Hf2Ti2AlN3 (P63/mmc)

The starting structure is that of Ti4AlN3 (P6_3/mmc), with half of the Ti replaced by Hf in one ordered arrangement.

VASP relaxed the cell in r2SCAN, with PBE PAW potentials (N, Al, Ti_sv, Hf_pv), a 520 eV cutoff, Gaussian smearing of 0.1 eV. A copy was also relaxed with PBE (VASP) and the machine-learned potential SevenNet-l3i5.

Computing times, on virtual CPUs of a shared server
Method | k-points | One run
r2SCAN (VASP) | 12×12×1 | not given
r2SCAN (GPAW) | 12×12×1 | 25 min on 8 CPUs
PBE (VASP) | 12×12×1 | not given
SCAN (GPAW) | 12×12×1 | 24 min on 8 CPUs
SevenNet-l3i5 | n/a | under 1 s on 1 CPU
One run is the wall time to compute the 16-atom cell from scratch, at fixed geometry with those k-points, plus any analysis of its bands, orbitals and charges, which differs between methods.

The density of states is a broadened average over interpolated bands, and can be 20% or more from the value at the Fermi level itself.

Formation energy (eV/atom): r2SCAN gives −1.641, PBE gives −1.461, SevenNet-l3i5 gives −1.496
Bulk modulus (GPa): SevenNet-l3i5 gives 186
Density of states within 0.4 eV of E_F (states/eV per atom): r2SCAN gives 0.26, PBE gives 0.29

At 0 K, SevenNet-l3i5 finds no imaginary vibration in a supercell of 64 atoms.

The crystal is hexagonal (P63/mmc). Its primitive cell in extended XYZ format, in Å:
16
Lattice="3.1011 0 0 -1.5505 2.6856 0 0 0 23.9792" pbc="T T T"
N 1.551 0.895 2.651
N 0 1.79 14.641
N 0 0 11.99
N 1.551 0.895 9.338
N 0 1.79 21.328
N 0 0 0
Al 1.551 0.895 17.984
Al 0 1.79 5.995
Ti 0 0 15.788
Ti 0 0 3.798
Ti 0 0 20.181
Ti 0 0 8.192
Hf 0 1.79 10.616
Hf 1.551 0.895 13.363
Hf 1.551 0.895 22.605
Hf 0 1.79 1.374